Relaxed structures: SrTa4O11

A uniaxial stress strained SrTa4O11 along [1-100]. Positive strain is tensile. The atoms and the rest of the lattice relaxed, so that the only stress is the imposed one.

SrTa4O11 (P6322), relaxed in r2SCAN (VASP):
{"group": "P6_322", "cell": {"a": 6.274, "c": 12.377}, "sites": [["O", "4f", "1/3", "2/3", 0.0342], ["O", "6g", 0, 0.245, 0], ["O", "12i", 0.0624, 0.4341, 0.6543], ["Sr", "2c", "1/3", "2/3", 0.25], ["Ta", "2d", "1/3", "2/3", 0.75], ["Ta", "6g", 0, 0.3566, 0.5]]}

SrTa4O11 (P6322), -1% uniaxial strain along [1-100], relaxed in r2SCAN (VASP):
{"group": "C222_1", "cell": {"a": 6.336, "b": 10.759, "c": 12.376}, "sites": [["O", "4a", 0.2329, 0, 0.5], ["O", "8c", 0.0003, 0.3345, 0.9659], ["O", "8c", 0.0972, 0.4688, 0.3461], ["O", "8c", 0.1242, 0.1258, 0.999], ["O", "8c", 0.1542, 0.2153, 0.3454], ["O", "8c", 0.2496, 0.3135, 0.1544], ["Sr", "4b", 0, 0.3321, 0.75], ["Ta", "4a", 0.1507, 0.5, 0.5], ["Ta", "4b", 0, 0.3324, 0.25], ["Ta", "8c", 0.1811, 0.1797, 0.5001]]}

SrTa4O11 (P6322), -1% uniaxial strain along [1-100], relaxed in PBEsol (Quantum ESPRESSO):
{"group": "C222_1", "cell": {"a": 6.303, "b": 10.701, "c": 12.371}, "sites": [["O", "4a", 0.2356, 0, 0.5], ["O", "8c", 0.0002, 0.3343, 0.9648], ["O", "8c", 0.0969, 0.4692, 0.3459], ["O", "8c", 0.125, 0.1266, 0.999], ["O", "8c", 0.1549, 0.2149, 0.3452], ["O", "8c", 0.2495, 0.1867, 0.6547], ["Sr", "4b", 0, 0.3322, 0.75], ["Ta", "4a", 0.1473, 0.5, 0.5], ["Ta", "4b", 0, 0.3322, 0.25], ["Ta", "8c", 0.1824, 0.181, 0.5001]]}

SrTa4O11 (P6322), +1% uniaxial strain along [1-100], relaxed in r2SCAN (VASP):
{"group": "C222_1", "cell": {"a": 6.223, "b": 10.976, "c": 12.368}, "sites": [["O", "4a", 0.2446, 0.5, 0.5], ["O", "8c", 0.0003, 0.3325, 0.034], ["O", "8c", 0.0979, 0.4687, 0.8452], ["O", "8c", 0.1206, 0.119, 0.501], ["O", "8c", 0.1549, 0.2186, 0.8461], ["O", "8c", 0.2463, 0.1851, 0.1542], ["Sr", "4b", 0, 0.3343, 0.25], ["Ta", "4a", 0.1366, 0.5, 0], ["Ta", "4b", 0, 0.3343, 0.75], ["Ta", "8c", 0.1748, 0.1767, 0.9999]]}

SrTa4O11 (P6322), +1% uniaxial strain along [1-100], relaxed in PBEsol (Quantum ESPRESSO):
{"group": "C222_1", "cell": {"a": 6.195, "b": 10.918, "c": 12.362}, "sites": [["O", "4a", 0.2443, 0.5, 0.5], ["O", "8c", 0.0001, 0.3327, 0.0351], ["O", "8c", 0.0979, 0.4693, 0.845], ["O", "8c", 0.1219, 0.1205, 0.5009], ["O", "8c", 0.1557, 0.2185, 0.8458], ["O", "8c", 0.2458, 0.1854, 0.1544], ["Sr", "4b", 0, 0.3342, 0.25], ["Ta", "4a", 0.1347, 0.5, 0], ["Ta", "4b", 0, 0.3343, 0.75], ["Ta", "8c", 0.1766, 0.1784, 0.9999]]}

SrTa4O11 (P6322), +2% uniaxial strain along [1-100], relaxed in r2SCAN (VASP):
{"group": "C222_1", "cell": {"a": 6.189, "b": 11.085, "c": 12.348}, "sites": [["O", "4a", 0.2391, 0.5, 0.5], ["O", "8c", 0.0005, 0.332, 0.0335], ["O", "8c", 0.0985, 0.4686, 0.8448], ["O", "8c", 0.1193, 0.1163, 0.502], ["O", "8c", 0.1549, 0.22, 0.8463], ["O", "8c", 0.2445, 0.1845, 0.1542], ["Sr", "4b", 0, 0.3352, 0.25], ["Ta", "4a", 0.1323, 0.5, 0], ["Ta", "4b", 0, 0.335, 0.75], ["Ta", "8c", 0.172, 0.1754, 0.9999]]}

SrTa4O11 (P6322), +2% uniaxial strain along [1-100], relaxed in PBEsol (Quantum ESPRESSO):
{"group": "C222_1", "cell": {"a": 6.162, "b": 11.026, "c": 12.34}, "sites": [["O", "4a", 0.2391, 0.5, 0.5], ["O", "8c", 0.0003, 0.3322, 0.0345], ["O", "8c", 0.0984, 0.4692, 0.8446], ["O", "8c", 0.1203, 0.1176, 0.5018], ["O", "8c", 0.1559, 0.22, 0.846], ["O", "8c", 0.2441, 0.1849, 0.1544], ["Sr", "4b", 0, 0.335, 0.25], ["Ta", "4a", 0.1309, 0.5, 0], ["Ta", "4b", 0, 0.3352, 0.75], ["Ta", "8c", 0.1736, 0.1769, 0.9998]]}

SrTa4O11 (P6322), +2% uniaxial strain along [1-100], other dimensions held, relaxed in r2SCAN (VASP):
{"group": "C222_1", "cell": {"a": 6.274, "b": 11.085, "c": 12.377}, "sites": [["O", "4a", 0.244, 0.5, 0.5], ["O", "8c", 0.0011, 0.3324, 0.033], ["O", "8c", 0.0957, 0.4681, 0.8455], ["O", "8c", 0.1181, 0.1169, 0.501], ["O", "8c", 0.1556, 0.2199, 0.8465], ["O", "8c", 0.2481, 0.186, 0.1537], ["Sr", "4b", 0, 0.3344, 0.25], ["Ta", "4a", 0.1374, 0.5, 0], ["Ta", "4b", 0, 0.3342, 0.75], ["Ta", "8c", 0.1731, 0.1751, 0.9998]]}

SrTa4O11 (P6322), +2% uniaxial strain along [1-100], other dimensions held, relaxed in PBEsol (Quantum ESPRESSO):
{"group": "C222_1", "cell": {"a": 6.241, "b": 11.026, "c": 12.374}, "sites": [["O", "4a", 0.2433, 0.5, 0.5], ["O", "8c", 0.0007, 0.3325, 0.0338], ["O", "8c", 0.0953, 0.4687, 0.8453], ["O", "8c", 0.1194, 0.118, 0.501], ["O", "8c", 0.1567, 0.2201, 0.8463], ["O", "8c", 0.2476, 0.1865, 0.1538], ["Sr", "4b", 0, 0.3343, 0.25], ["Ta", "4a", 0.1352, 0.5, 0], ["Ta", "4b", 0, 0.3343, 0.75], ["Ta", "8c", 0.1747, 0.1767, 0.9998]]}
